Relaxed structures: Mg3RhCu2

Films of Mg3RhCu2 with (110) faces were cut to different thicknesses. Each has the bulk's composition, and bare surfaces. The in-plane lattice was held at the bulk's, and all atoms relaxed.

Mg3RhCu2 (P4/mmm), relaxed in r2SCAN:
{"group": "P4/mmm", "cell": {"a": 3.14, "c": 9.152}, "sites": [["Cu", "2h", 0.5, 0.5, 0.1687], ["Mg", "1a", 0, 0, 0], ["Mg", "2g", 0, 0, 0.3392], ["Rh", "1d", 0.5, 0.5, 0.5]]}

Mg3RhCu2 (P4/mmm), relaxed in PBEsol:
{"group": "P4/mmm", "cell": {"a": 3.133, "c": 9.117}, "sites": [["Cu", "2h", 0.5, 0.5, 0.1688], ["Mg", "1a", 0, 0, 0], ["Mg", "2g", 0, 0, 0.3388], ["Rh", "1d", 0.5, 0.5, 0.5]]}

Mg3RhCu2 (P4/mmm), relaxed in r2SCAN+SOC:
{"group": "P4/mmm", "cell": {"a": 3.139, "c": 9.163}, "sites": [["Cu", "2h", 0.5, 0.5, 0.1688], ["Mg", "1a", 0, 0, 0], ["Mg", "2g", 0, 0, 0.3391], ["Rh", "1d", 0.5, 0.5, 0.5]]}

The (110) surface of Mg3RhCu2 (P4/mmm), 4.4 Å film, relaxed in r2SCAN:
12
Lattice="9.1524 0 0 0 4.4409 0 0 0 15.2153" pbc="T T F"
Mg 3.159 2.22 6.065
Mg 5.993 2.22 6.065
Mg 0 2.22 6.514
Rh 4.576 0 6.838
Cu 1.854 0 6.913
Cu 7.298 0 6.913
Cu 1.854 2.22 8.302
Cu 7.298 2.22 8.302
Rh 4.576 2.22 8.377
Mg 0 0 8.701
Mg 3.159 0 9.15
Mg 5.993 0 9.15

The (110) surface of Mg3RhCu2 (P4/mmm), 4.4 Å film, relaxed in PBEsol:
12
Lattice="9.1166 0 0 0 4.4307 0 0 0 15.2153" pbc="T T F"
Mg 3.141 2.215 6.053
Mg 5.976 2.215 6.053
Mg 0 2.215 6.513
Cu 1.854 0 6.919
Rh 4.558 0 6.865
Cu 7.262 0 6.919
Cu 1.854 2.215 8.296
Cu 7.262 2.215 8.296
Rh 4.558 2.215 8.351
Mg 0 0 8.703
Mg 3.141 0 9.163
Mg 5.976 0 9.163

The (110) surface of Mg3RhCu2 (P4/mmm), 4.4 Å film, relaxed in r2SCAN+SOC:
12
Lattice="9.1634 0 0 0 4.4386 0 0 0 15.2153" pbc="T T F"
Mg 3.161 2.219 6.065
Mg 6.002 2.219 6.065
Mg 0 2.219 6.515
Rh 4.582 0 6.841
Cu 1.857 0 6.913
Cu 7.306 0 6.913
Cu 1.857 2.219 8.302
Cu 7.306 2.219 8.302
Rh 4.582 2.219 8.374
Mg 0 0 8.701
Mg 3.161 0 9.15
Mg 6.002 0 9.15

The (110) surface of Mg3RhCu2 (P4/mmm), 6.6 Å film, relaxed in r2SCAN:
18
Lattice="9.1524 0 0 0 4.4409 0 0 0 17.4307" pbc="T T F"
Mg 3.118 2.22 6.425
Mg 6.035 2.22 6.425
Mg 0 2.22 6.486
Rh 4.576 0 6.572
Cu 1.591 0 6.662
Cu 7.561 0 6.662
Mg 0 0 8.715
Mg 3.147 0 8.715
Mg 6.005 0 8.715
Cu 1.591 2.22 8.715
Rh 4.576 2.22 8.715
Cu 7.562 2.22 8.715
Cu 1.591 0 10.769
Cu 7.561 0 10.769
Rh 4.576 0 10.859
Mg 0 2.22 10.945
Mg 3.118 2.22 11.006
Mg 6.035 2.22 11.006

The (110) surface of Mg3RhCu2 (P4/mmm), 6.6 Å film, relaxed in PBEsol:
18
Lattice="9.1166 0 0 0 4.4307 0 0 0 17.4307" pbc="T T F"
Mg 3.106 2.215 6.412
Mg 6.01 2.215 6.412
Mg 0 2.215 6.489
Rh 4.558 0 6.587
Cu 1.595 0 6.658
Cu 7.522 0 6.658
Mg 0 0 8.715
Mg 3.127 0 8.715
Mg 5.99 0 8.715
Cu 1.593 2.215 8.715
Rh 4.558 2.215 8.715
Cu 7.524 2.215 8.715
Cu 1.595 0 10.773
Rh 4.558 0 10.844
Cu 7.522 0 10.773
Mg 0 2.215 10.942
Mg 3.106 2.215 11.019
Mg 6.01 2.215 11.019

The (110) surface of Mg3RhCu2 (P4/mmm), 6.6 Å film, relaxed in r2SCAN+SOC:
18
Lattice="9.1634 0 0 0 4.4386 0 0 0 17.4307" pbc="T T F"
Mg 3.121 2.219 6.425
Mg 6.042 2.219 6.425
Mg 0 2.219 6.485
Rh 4.582 0 6.573
Cu 1.593 0 6.663
Cu 7.571 0 6.663
Mg 0 0 8.715
Mg 3.15 0 8.715
Mg 6.013 0 8.715
Cu 1.593 2.219 8.715
Rh 4.582 2.219 8.715
Cu 7.571 2.219 8.715
Cu 1.593 0 10.768
Cu 7.571 0 10.768
Rh 4.582 0 10.858
Mg 0 2.219 10.945
Mg 3.121 2.219 11.006
Mg 6.042 2.219 11.006

The (110) surface of Mg3RhCu2 (P4/mmm), 8.9 Å film, relaxed in r2SCAN:
24
Lattice="9.1524 0 0 0 4.4409 0 0 0 19.646" pbc="T T F"
Mg 3.134 2.22 6.287
Mg 6.019 2.22 6.287
Mg 0 2.22 6.37
Rh 4.576 0 6.63
Cu 1.638 0 6.733
Cu 7.514 0 6.733
Cu 1.584 2.22 8.489
Cu 7.568 2.22 8.489
Rh 4.576 2.22 8.622
Mg 0 0 8.819
Mg 3.126 0 8.826
Mg 6.026 0 8.826
Mg 0 2.22 10.827
Mg 3.126 2.22 10.82
Mg 6.026 2.22 10.82
Rh 4.576 0 11.024
Cu 1.584 0 11.157
Cu 7.568 0 11.157
Cu 1.638 2.22 12.913
Cu 7.514 2.22 12.913
Rh 4.576 2.22 13.016
Mg 0 0 13.276
Mg 3.134 0 13.359
Mg 6.019 0 13.359

The (110) surface of Mg3RhCu2 (P4/mmm), 8.9 Å film, relaxed in PBEsol:
24
Lattice="9.1166 0 0 0 4.4307 0 0 0 19.646" pbc="T T F"
Mg 3.124 2.215 6.238
Mg 5.993 2.215 6.238
Mg 0 2.215 6.331
Rh 4.558 0 6.672
Cu 1.654 0 6.751
Cu 7.463 0 6.751
Cu 1.583 2.215 8.432
Cu 7.533 2.215 8.432
Rh 4.558 2.215 8.585
Mg 0 0 8.829
Mg 3.106 0 8.859
Mg 6.01 0 8.859
Mg 0 2.215 10.817
Mg 3.106 2.215 10.787
Mg 6.01 2.215 10.787
Rh 4.558 0 11.061
Cu 1.583 0 11.214
Cu 7.533 0 11.214
Cu 1.654 2.215 12.895
Cu 7.463 2.215 12.895
Rh 4.558 2.215 12.974
Mg 0 0 13.315
Mg 3.124 0 13.408
Mg 5.993 0 13.408

The (110) surface of Mg3RhCu2 (P4/mmm), 8.9 Å film, relaxed in r2SCAN+SOC:
24
Lattice="9.1634 0 0 0 4.4386 0 0 0 19.646" pbc="T T F"
Mg 3.136 2.219 6.289
Mg 6.027 2.219 6.289
Mg 0 2.219 6.375
Rh 4.582 0 6.631
Cu 1.641 0 6.735
Cu 7.522 0 6.735
Cu 1.587 2.219 8.492
Cu 7.577 2.219 8.492
Rh 4.582 2.219 8.622
Mg 0 0 8.818
Mg 3.13 0 8.826
Mg 6.034 0 8.826
Mg 0 2.219 10.828
Mg 3.13 2.219 10.82
Mg 6.034 2.219 10.82
Rh 4.582 0 11.024
Cu 1.587 0 11.155
Cu 7.577 0 11.155
Cu 1.641 2.219 12.911
Cu 7.522 2.219 12.911
Rh 4.582 2.219 13.015
Mg 0 0 13.271
Mg 3.136 0 13.357
Mg 6.027 0 13.357

The (110) surface of Mg3RhCu2 (P4/mmm), 11.1 Å film, relaxed in r2SCAN:
30
Lattice="9.1524 0 0 0 4.4409 0 0 0 21.8614" pbc="T T F"
Mg 0 2.22 6.431
Mg 3.11 2.22 6.403
Mg 6.042 2.22 6.403
Rh 4.576 0 6.599
Cu 1.576 0 6.677
Cu 7.576 0 6.677
Cu 1.557 2.22 8.642
Cu 7.595 2.22 8.642
Rh 4.576 2.22 8.694
Mg 0 0 8.763
Mg 3.116 0 8.753
Mg 6.037 0 8.753
Cu 1.558 0 10.931
Rh 4.576 0 10.931
Cu 7.594 0 10.931
Mg 0 2.22 10.931
Mg 3.105 2.22 10.931
Mg 6.047 2.22 10.931
Mg 0 0 13.099
Mg 3.116 0 13.108
Mg 6.037 0 13.108
Cu 1.557 2.22 13.219
Rh 4.576 2.22 13.167
Cu 7.595 2.22 13.219
Cu 1.576 0 15.184
Cu 7.576 0 15.184
Rh 4.576 0 15.262
Mg 0 2.22 15.431
Mg 3.11 2.22 15.458
Mg 6.042 2.22 15.458

The (110) surface of Mg3RhCu2 (P4/mmm), 11.1 Å film, relaxed in PBEsol:
30
Lattice="9.1166 0 0 0 4.4307 0 0 0 21.8614" pbc="T T F"
Mg 0 2.215 6.423
Mg 3.101 2.215 6.383
Mg 6.016 2.215 6.383
Rh 4.558 0 6.625
Cu 1.592 0 6.683
Cu 7.524 0 6.683
Cu 1.559 2.215 8.628
Cu 7.558 2.215 8.628
Rh 4.558 2.215 8.688
Mg 0 0 8.756
Mg 3.098 0 8.768
Mg 6.019 0 8.768
Cu 1.544 0 10.931
Rh 4.558 0 10.931
Cu 7.573 0 10.931
Mg 0 2.215 10.931
Mg 3.092 2.215 10.931
Mg 6.025 2.215 10.931
Mg 0 0 13.105
Mg 3.098 0 13.094
Mg 6.019 0 13.094
Cu 1.559 2.215 13.234
Rh 4.558 2.215 13.173
Cu 7.558 2.215 13.234
Cu 1.592 0 15.179
Rh 4.558 0 15.236
Cu 7.524 0 15.179
Mg 0 2.215 15.438
Mg 3.101 2.215 15.478
Mg 6.016 2.215 15.478

The (110) surface of Mg3RhCu2 (P4/mmm), 11.1 Å film, relaxed in r2SCAN+SOC:
30
Lattice="9.1634 0 0 0 4.4386 0 0 0 21.8614" pbc="T T F"
Mg 0 2.219 6.432
Mg 3.114 2.219 6.403
Mg 6.049 2.219 6.403
Rh 4.582 0 6.601
Cu 1.579 0 6.681
Cu 7.584 0 6.681
Cu 1.56 2.219 8.641
Cu 7.603 2.219 8.641
Rh 4.582 2.219 8.694
Mg 0 0 8.764
Mg 3.12 0 8.755
Mg 6.044 0 8.755
Cu 1.561 0 10.931
Rh 4.582 0 10.931
Cu 7.603 0 10.931
Mg 0 2.219 10.931
Mg 3.109 2.219 10.931
Mg 6.054 2.219 10.931
Mg 0 0 13.097
Mg 3.12 0 13.107
Mg 6.044 0 13.107
Cu 1.56 2.219 13.22
Rh 4.582 2.219 13.167
Cu 7.603 2.219 13.22
Cu 1.579 0 15.181
Cu 7.584 0 15.181
Rh 4.582 0 15.261
Mg 0 2.219 15.429
Mg 3.114 2.219 15.459
Mg 6.049 2.219 15.459
